Relaxed structures: Y3InO

The amount of La in Y3InO was varied, by putting it in place of one Y atom in cells of 30, 20 and 10 atoms. In each cell the atoms and the lattice relaxed.

Y3InO (P63/mmc), relaxed in HSEsol:
{"group": "P6_3/mmc", "cell": {"a": 6.736, "c": 5.497}, "sites": [["In", "2c", "1/3", "2/3", 0.25], ["O", "2a", 0, 0, 0], ["Y", "6h", 0.1661, 0.3322, 0.75]]}

Y3InO (P63/mmc), relaxed in HSE06:
{"group": "P6_3/mmc", "cell": {"a": 6.805, "c": 5.558}, "sites": [["In", "2c", "1/3", "2/3", 0.25], ["O", "2a", 0, 0, 0], ["Y", "6h", 0.166, 0.332, 0.75]]}

La substituting for Y in Y3InO (P63/mmc), 5.56% La, relaxed in r2SCAN:
30
Lattice="-3.408 5.9223 5.5849 -3.408 -5.9223 5.5849 6.8166 0 5.5852" pbc="T T T"
O 0.005 -0.002 2.791
Y -1.688 -0.982 4.198
Y 1.68 -0.99 4.203
Y 0.021 1.992 4.167
O 0.002 0.097 5.553
O -3.405 5.916 5.583
Y -1.728 -4.948 6.979
La 0 -2.07 6.981
In -3.462 -1.977 6.97
In 3.463 -1.977 6.993
Y -1.68 0.994 6.97
Y 1.68 0.994 6.992
Y 5.118 0.967 6.99
Y -3.396 3.95 6.987
In 0 3.96 6.981
O -0.001 0.097 8.41
In -3.412 1.934 9.708
In 0.005 -3.988 9.839
Y 3.409 -3.952 9.774
Y -5.128 -0.989 9.77
Y -1.679 -0.99 9.759
Y 1.688 -0.982 9.765
Y -0.02 1.992 9.796
In 3.409 1.983 9.774
Y 1.72 4.934 9.777
O -0.004 -0.002 11.171
Y -0.011 -1.972 12.561
Y -1.68 0.974 12.568
Y 1.699 0.967 12.557
O -0.003 -0.006 13.964

La substituting for Y in Y3InO (P63/mmc), 5.56% La, relaxed in PBEsol:
30
Lattice="-3.3695 5.8539 5.5186 -3.3695 -5.8539 5.5186 6.7393 0 5.5188" pbc="T T T"
O 0.003 -0.001 2.759
Y -1.67 -0.969 4.146
Y 0.019 1.967 4.119
Y 1.663 -0.974 4.15
O 0.003 0.086 5.489
O -3.37 5.848 5.518
Y -1.706 -4.892 6.895
In -3.421 -1.956 6.887
La 0 -2.033 6.898
In 3.421 -1.956 6.91
Y -1.664 0.981 6.887
Y 1.665 0.981 6.91
Y 5.061 0.959 6.907
Y -3.358 3.907 6.905
In 0 3.91 6.898
O -0.003 0.086 8.308
Y -1.663 -0.974 9.646
In -3.373 1.912 9.598
In 0.004 -3.942 9.717
Y 3.37 -3.91 9.658
Y -5.07 -0.977 9.654
Y 1.67 -0.969 9.651
Y -0.019 1.967 9.678
In 3.37 1.959 9.658
Y 1.701 4.877 9.662
O -0.003 -0.001 11.038
Y -0.011 -1.947 12.411
Y -1.663 0.962 12.42
Y 1.678 0.959 12.408
O 0.001 -0.006 13.797

La substituting for Y in Y3InO (P63/mmc), 5.56% La, relaxed in HSE06:
30
Lattice="-3.4094 5.9312 5.5737 -3.4094 -5.9312 5.5737 6.82 0 5.5743" pbc="T T T"
O 0.004 -0.005 2.786
Y -1.68 -0.985 4.195
Y 1.672 -0.996 4.2
Y 0.024 1.994 4.152
O -0.001 0.105 5.541
O -3.405 5.923 5.573
Y -1.734 -4.957 6.967
La 0 -2.07 6.967
In -3.462 -1.981 6.956
In 3.463 -1.981 6.979
Y -1.667 1.004 6.958
Y 1.668 1.004 6.977
Y 5.123 0.964 6.975
Y -3.403 3.959 6.974
In 0 3.967 6.967
O 0.002 0.105 8.394
Y -1.671 -0.996 9.735
Y 1.681 -0.985 9.74
In -3.415 1.935 9.69
In 0.006 -3.996 9.819
Y 3.41 -3.96 9.755
Y -5.134 -0.989 9.752
Y -0.023 1.994 9.783
In 3.41 1.986 9.755
Y 1.726 4.942 9.756
O -0.003 -0.005 11.149
Y -0.006 -1.972 12.534
Y -1.674 0.974 12.542
Y 1.698 0.964 12.534
O -0.004 -0.009 13.936

La substituting for Y in Y3InO (P63/mmc), 8.33% La, relaxed in r2SCAN:
{"group": "Amm2", "cell": {"a": 11.202, "b": 6.824, "c": 11.859}, "sites": [["In", "2a", 0, 0, 0.3355], ["In", "2b", 0.5, 0, 0.3324], ["In", "4c", 0.2569, 0, 0.6638], ["La", "2a", 0, 0, 0.8247], ["O", "4c", 0.1289, 0, 0.0082], ["O", "4c", 0.376, 0, 0.9995], ["Y", "2b", 0.5, 0, 0.8334], ["Y", "4c", 0.2515, 0, 0.1682], ["Y", "4d", 0, 0.2456, 0.0824], ["Y", "4e", 0.5, 0.2479, 0.0819], ["Y", "8f", 0.2501, 0.2464, 0.9165]]}

La substituting for Y in Y3InO (P63/mmc), 8.33% La, relaxed in PBEsol:
{"group": "Amm2", "cell": {"a": 11.071, "b": 6.746, "c": 11.716}, "sites": [["In", "2a", 0, 0, 0.3347], ["In", "2b", 0.5, 0, 0.3324], ["In", "4c", 0.2563, 0, 0.6638], ["La", "2a", 0, 0, 0.8259], ["O", "4c", 0.1286, 0, 0.0072], ["O", "4c", 0.3758, 0, 0.9997], ["Y", "2b", 0.5, 0, 0.8336], ["Y", "4c", 0.2514, 0, 0.1679], ["Y", "4d", 0, 0.2462, 0.0824], ["Y", "4e", 0.5, 0.248, 0.082], ["Y", "8f", 0.2502, 0.2467, 0.9168]]}

La substituting for Y in Y3InO (P63/mmc), 8.33% La, relaxed in HSE06:
{"group": "Amm2", "cell": {"a": 11.184, "b": 6.824, "c": 11.881}, "sites": [["In", "2a", 0, 0, 0.3357], ["In", "2b", 0.5, 0, 0.3321], ["In", "4c", 0.2571, 0, 0.6639], ["La", "2a", 0, 0, 0.8249], ["O", "4c", 0.1292, 0, 0.0087], ["O", "4c", 0.3762, 0, 0.9995], ["Y", "2b", 0.5, 0, 0.8334], ["Y", "4c", 0.2513, 0, 0.168], ["Y", "4d", 0, 0.2445, 0.0826], ["Y", "4e", 0.5, 0.2471, 0.0816], ["Y", "8f", 0.25, 0.245, 0.9163]]}

La substituting for Y in Y3InO (P63/mmc), 16.7% La, relaxed in r2SCAN:
10
Lattice="0 0 -5.6215 3.424 -5.9858 0 -3.424 -5.9858 0" pbc="T T T"
In 0 -7.975 -4.216
Y -1.744 -5.021 -4.216
Y 1.744 -5.021 -4.216
La 0 -2.091 -4.216
O 0 -11.873 -2.78
Y 0 -9.943 -1.405
Y -1.752 -6.983 -1.405
Y 1.752 -6.983 -1.405
In 0 -4.067 -1.405
O 0 -11.873 -0.031

La substituting for Y in Y3InO (P63/mmc), 16.7% La, relaxed in PBEsol:
10
Lattice="0 0 -5.555 3.3844 -5.9089 0 -3.3844 -5.9089 0" pbc="T T T"
In 0 -7.882 -4.166
Y -1.72 -4.952 -4.166
Y 1.72 -4.952 -4.166
La 0 -2.05 -4.166
O 0 -11.732 -2.747
Y 0 -9.819 -1.389
Y -1.727 -6.887 -1.389
Y 1.727 -6.887 -1.389
In 0 -4.014 -1.389
O 0 -11.732 -0.031

La substituting for Y in Y3InO (P63/mmc), 16.7% La, relaxed in HSEsol:
10
Lattice="0 0 -5.5503 3.3909 -5.9278 0 -3.3909 -5.9278 0" pbc="T T T"
In 0 -7.899 -4.163
Y -1.733 -4.966 -4.163
Y 1.733 -4.966 -4.163
La 0 -2.069 -4.163
O 0 -11.758 -2.744
Y 0 -9.846 -1.388
Y -1.742 -6.922 -1.388
Y 1.742 -6.922 -1.388
In 0 -4.029 -1.388
O 0 -11.758 -0.031

La substituting for Y in Y3InO (P63/mmc), 16.7% La, relaxed in HSE06:
10
Lattice="0 0 -5.6118 3.4235 -5.9967 0 -3.4235 -5.9967 0" pbc="T T T"
In 0 -7.99 -4.209
Y -1.752 -5.031 -4.209
Y 1.752 -5.031 -4.209
La 0 -2.094 -4.209
O 0 -11.89 -2.775
Y 0 -9.961 -1.403
Y -1.76 -7 -1.403
Y 1.76 -7 -1.403
In 0 -4.072 -1.403
O 0 -11.89 -0.031
